Relaxed structures: YTaO4

In YTaO4, every O atom was replaced by S or Se. Each began in the structure of YTaO4, and the atoms and the lattice relaxed within its symmetry.

YTaS4 (P2/c), relaxed in LDA (Quantum ESPRESSO):
{"group": "P2/c", "cell": {"a": 6.131, "b": 6.472, "c": 6.391, "beta": 103.88}, "sites": [["S", "4g", 0.2333, 0.0768, 0.6273], ["S", "4g", 0.2613, 0.4291, 0.9916], ["Ta", "2f", 0.5, 0.3254, 0.75], ["Y", "2e", 0, 0.2474, 0.25]]}

YTaSe4 (P2/c), relaxed in PBEsol (VASP):
{"group": "P2/c", "cell": {"a": 6.478, "b": 6.868, "c": 6.747, "beta": 104.34}, "sites": [["Se", "4g", 0.2318, 0.0763, 0.6276], ["Se", "4g", 0.2605, 0.4285, 0.9917], ["Ta", "2f", 0.5, 0.3258, 0.75], ["Y", "2e", 0, 0.2482, 0.25]]}

YTaSe4 (P2/c), relaxed in LDA (Quantum ESPRESSO):
{"group": "P2/c", "cell": {"a": 6.423, "b": 6.794, "c": 6.686, "beta": 104.48}, "sites": [["Se", "4g", 0.2312, 0.0747, 0.6288], ["Se", "4g", 0.2598, 0.4277, 0.9916], ["Ta", "2f", 0.5, 0.3257, 0.75], ["Y", "2e", 0, 0.2491, 0.25]]}
